Relaxed structures: Fe2CoNi

Biaxial strain was applied to Fe2CoNi in the (100) plane. Positive strain is tensile. Indices refer to the conventional cell of the ordered crystal (Pmmm). On the tetragonal axes of the simpler crystal in which Co and Ni aren't told apart, (100) is of the type {100}. The atoms and the rest of the lattice relaxed, so that the only stress is the imposed one.

Fe2CoNi (Pmmm), +1% biaxial strain in the (100) plane, spin-polarized, relaxed in PBEsol (VASP):
{"group": "Pmmm", "cell": {"a": 2.463, "b": 3.512, "c": 5.045}, "sites": [["Co", "1h", 0.5, 0.5, 0.5], ["Fe", "2q", 0, 0, 0.2511], ["Ni", "1f", 0.5, 0.5, 0]]}

Fe2CoNi (Pmmm), +2% biaxial strain in the (100) plane, spin-polarized, relaxed in PBEsol (VASP):
{"group": "Pmmm", "cell": {"a": 2.446, "b": 3.547, "c": 5.095}, "sites": [["Co", "1h", 0.5, 0.5, 0.5], ["Fe", "2q", 0, 0, 0.2507], ["Ni", "1f", 0.5, 0.5, 0]]}

Fe2CoNi (Pmmm), +3% biaxial strain in the (100) plane, spin-polarized, relaxed in PBEsol (VASP):
{"group": "Pmmm", "cell": {"a": 2.429, "b": 3.582, "c": 5.145}, "sites": [["Co", "1h", 0.5, 0.5, 0.5], ["Fe", "2q", 0, 0, 0.25], ["Ni", "1f", 0.5, 0.5, 0]]}

Fe2CoNi (Pmmm), +3% biaxial strain in the (100) plane, other dimensions held, spin-polarized, relaxed in PBEsol (VASP):
{"group": "Pmmm", "cell": {"a": 2.48, "b": 3.582, "c": 5.145}, "sites": [["Co", "1h", 0.5, 0.5, 0.5], ["Fe", "2q", 0, 0, 0.2508], ["Ni", "1f", 0.5, 0.5, 0]]}
